Relaxed structures: Ge

One point defect at a time was put into pure Ge: Ge vacancy; O interstitial; N interstitial. The perfect cell has 32 atoms. Its lattice was held, and the atoms relaxed.

A neutral Ge vacancy in Ge (Pm-3m), 32-atom cell, relaxed in PBE (GPAW):
{"group": "Im-3m", "cell": {"a": 10.835}, "sites": [["Ge", "6b", 0, 0, 0.5], ["Ge", "8c", 0.25, 0.25, 0.25], ["Ge", "12d", 0, 0.25, 0.5], ["Ge", "12e", 0, 0, 0.2578], ["Ge", "24h", 0, 0.2461, 0.2461]]}

A neutral O interstitial in Ge (Pm-3m), 32-atom cell, relaxed in PBE (GPAW):
{"group": "Im-3m", "cell": {"a": 10.835}, "sites": [["Ge", "16f", 0.1303, 0.1303, 0.1303], ["Ge", "48k", 0.1224, 0.3755, 0.3755], ["O", "2a", 0, 0, 0]]}

A neutral N interstitial in Ge (Pm-3m), 32-atom cell, relaxed in PBE (GPAW):
{"group": "Im-3m", "cell": {"a": 10.835}, "sites": [["Ge", "16f", 0.1296, 0.1296, 0.1296], ["Ge", "48k", 0.1233, 0.3759, 0.3759], ["N", "2a", 0, 0, 0]]}
